Relaxed structures: VO2

In VO2, one V atom in 8 was replaced by Fe or Bi. All runs used one cell of 24 atoms, in which the atoms and the lattice relaxed.

VO2 (Pnma), spin-polarized, relaxed in r2SCAN+rVV10:
{"group": "Pnma", "cell": {"a": 9.181, "b": 2.826, "c": 4.77}, "sites": [["O", "4c", 0.0159, 0.75, 0.2182], ["O", "4c", 0.2356, 0.75, 0.8983], ["V", "4c", 0.1354, 0.25, 0.107]]}

VO2 (Pnma), spin-polarized, relaxed in HSE06:
{"group": "Pnma", "cell": {"a": 9.366, "b": 2.845, "c": 4.828}, "sites": [["O", "4c", 0.0321, 0.75, 0.2017], ["O", "4c", 0.2296, 0.75, 0.8454], ["V", "4c", 0.1379, 0.25, 0.0556]]}

VO2 (Pnma), spin-polarized, relaxed in HSE12s:
{"group": "Pnma", "cell": {"a": 9.359, "b": 2.845, "c": 4.792}, "sites": [["O", "4c", 0.0363, 0.75, 0.1959], ["O", "4c", 0.227, 0.75, 0.8267], ["V", "4c", 0.1379, 0.25, 0.0359]]}

Fe substituting for V in VO2 (Pnma), 1 in 8, spin-polarized, relaxed in r2SCAN:
24
Lattice="-0.001 2.8753 4.8139 -0.001 -2.8753 4.8139 9.2377 0 -0.0024" pbc="T T T"
O 4.836 -0.707 1.338
O 2.536 0.719 1.856
V 5.845 0.719 1.914
V 3.318 -0.685 2.901
O 6.799 -0.726 2.933
O 4.46 0.719 3.406
O 9.058 0.719 3.829
O 9.041 -2.156 3.853
V 7.921 -0.709 4.324
O 2.198 -0.648 4.252
O 2.198 2.086 4.252
V 7.921 2.147 4.324
Fe 1.329 -2.156 5.193
O 7.073 0.719 5.34
O 7.09 -2.156 5.361
V 1.135 0.719 5.427
O 0.22 -0.649 5.913
O 0.22 2.087 5.913
O 4.835 -0.731 6.152
O 2.432 0.719 6.653
V 5.824 0.719 6.744
V 3.317 -0.753 7.715
O 6.798 -0.711 7.747
O 4.423 0.719 8.167

Fe substituting for V in VO2 (Pnma), 1 in 8, spin-polarized, relaxed in r2SCAN+rVV10:
24
Lattice="-0.0023 2.8656 4.7772 -0.0023 -2.8656 4.7772 9.1562 0 -0.0047" pbc="T T T"
O 4.749 -0.708 1.307
O 2.492 0.716 1.904
V 5.784 0.716 1.858
O 6.755 -0.723 2.847
V 3.302 -0.683 2.923
O 4.461 0.716 3.399
O 8.995 -2.149 3.789
O 9.014 0.716 3.777
V 7.866 -0.707 4.245
V 7.866 2.14 4.245
O 2.202 -0.64 4.288
O 2.202 2.073 4.288
Fe 1.305 -2.149 5.193
O 6.99 0.716 5.24
O 7.008 -2.149 5.257
V 1.114 0.716 5.422
O 0.176 -0.651 5.879
O 0.176 2.084 5.879
O 4.747 -0.724 6.084
V 5.762 0.716 6.646
O 2.383 0.716 6.674
O 6.753 -0.71 7.624
V 3.3 -0.75 7.7
O 4.419 0.716 8.129

Bi substituting for V in VO2 (Pnma), 1 in 8, spin-polarized, relaxed in r2SCAN:
24
Lattice="0.4707 2.9015 4.9304 0.4707 -2.9015 4.9304 9.9767 0 0.9414" pbc="T T T"
O 5.658 -0.744 2.212
O 3.394 0.725 2.35
V 4.013 -0.844 3.225
V 6.539 0.725 3.182
O 7.61 -0.764 3.84
O 5.177 0.725 4.2
O 10.145 0.725 4.319
O 2.699 -0.571 4.542
O 2.699 2.022 4.542
V 1.25 0.725 4.712
V 8.856 -0.866 5.21
V 8.856 2.317 5.21
Bi 2.044 -2.176 5.948
O 8.186 0.725 6.123
O 8.124 -2.176 6.288
O 10.423 -0.557 6.544
O 10.423 2.008 6.544
O 6.128 -0.707 7.143
O 3.69 0.725 7.219
V 7.14 0.725 7.696
V 4.484 -0.607 8.155
O 8.08 -0.687 8.771
O 5.463 0.725 9.052
O 10.357 0.725 9.412

Bi substituting for V in VO2 (Pnma), 1 in 8, spin-polarized, relaxed in PBEsol:
24
Lattice="0.4849 2.856 4.9052 0.4849 -2.856 4.9052 10.0296 0 0.9604" pbc="T T T"
O 5.71 -0.722 2.181
O 3.45 0.714 2.28
V 6.642 0.714 3.141
V 4.083 -0.779 3.235
O 7.629 -0.716 3.899
O 5.157 0.714 4.147
O 10.137 0.714 4.302
O 2.684 -0.561 4.493
O 2.684 1.989 4.493
V 1.255 0.714 4.649
V 8.945 -0.847 5.217
V 8.945 2.275 5.217
Bi 2.038 -2.142 5.925
O 8.247 0.714 6.208
O 8.205 -2.142 6.316
O 10.466 -0.57 6.527
O 10.466 1.998 6.527
O 6.195 -0.706 7.086
O 3.786 0.714 7.239
V 7.164 0.714 7.69
V 4.568 -0.649 8.14
O 8.114 -0.712 8.804
O 5.55 0.714 9.021
O 10.419 0.714 9.338

Bi substituting for V in VO2 (Pnma), 1 in 8, spin-polarized, relaxed in r2SCAN+rVV10:
24
Lattice="0.4724 2.8957 4.8414 0.4724 -2.8957 4.8414 9.9777 0 0.9279" pbc="T T T"
O 5.656 -0.746 2.143
O 3.416 0.724 2.264
V 6.545 0.724 3.117
V 4.02 -0.837 3.153
O 7.601 -0.768 3.786
O 5.158 0.724 4.124
O 10.14 0.724 4.239
O 2.686 -0.568 4.452
O 2.686 2.015 4.452
V 1.255 0.724 4.646
V 8.88 -0.862 5.124
V 8.88 2.31 5.124
Bi 2.029 -2.172 5.855
O 8.2 0.724 6.031
O 8.138 -2.172 6.205
O 10.42 -0.554 6.47
O 10.42 2.002 6.47
O 6.128 -0.702 6.985
O 3.695 0.724 7.059
V 7.129 0.724 7.571
V 4.492 -0.611 7.994
O 8.073 -0.68 8.627
O 5.468 0.724 8.901
O 10.385 0.724 9.232
